Relaxed structures: KNaSe

In KNaSe, every Se atom was replaced by S or Te. Each began in the structure of KNaSe, and the atoms and the lattice relaxed within its symmetry.

KNaSe (Pnma), relaxed in PBEsol (Quantum ESPRESSO):
{"group": "Pnma", "cell": {"a": 7.987, "b": 4.755, "c": 8.663}, "sites": [["K", "4c", 0.0151, 0.75, 0.8164], ["Na", "4c", 0.1459, 0.75, 0.4265], ["Se", "4c", 0.222, 0.25, 0.608]]}

KNaSe (Pnma), relaxed in WC (GPAW):
{"group": "Pnma", "cell": {"a": 8.004, "b": 4.76, "c": 8.689}, "sites": [["K", "4c", 0.0155, 0.75, 0.8171], ["Na", "4c", 0.1457, 0.75, 0.4267], ["Se", "4c", 0.2219, 0.25, 0.6085]]}

KNaS (Pnma), relaxed in PBEsol (Quantum ESPRESSO):
{"group": "Pnma", "cell": {"a": 7.707, "b": 4.578, "c": 8.32}, "sites": [["K", "4c", 0.0153, 0.75, 0.8178], ["Na", "4c", 0.1456, 0.75, 0.4259], ["S", "4c", 0.2204, 0.25, 0.6076]]}

KNaTe (Pnma), relaxed in PBEsol (Quantum ESPRESSO):
{"group": "Pnma", "cell": {"a": 8.468, "b": 5.062, "c": 9.246}, "sites": [["K", "4c", 0.015, 0.75, 0.8148], ["Na", "4c", 0.146, 0.75, 0.4275], ["Te", "4c", 0.2244, 0.25, 0.6089]]}

KNaTe (Pnma), relaxed in WC (GPAW):
{"group": "Pnma", "cell": {"a": 8.486, "b": 5.072, "c": 9.271}, "sites": [["K", "4c", 0.0151, 0.75, 0.8149], ["Na", "4c", 0.1462, 0.75, 0.4275], ["Te", "4c", 0.2242, 0.25, 0.609]]}

KNaTe (Pnma), held on the lattice of KNaSe, relaxed in PBEsol (Quantum ESPRESSO):
{"group": "Pnma", "cell": {"a": 7.986, "b": 4.755, "c": 8.663}, "sites": [["K", "4c", 0.01, 0.75, 0.8063], ["Na", "4c", 0.1498, 0.75, 0.4224], ["Te", "4c", 0.2271, 0.25, 0.603]]}
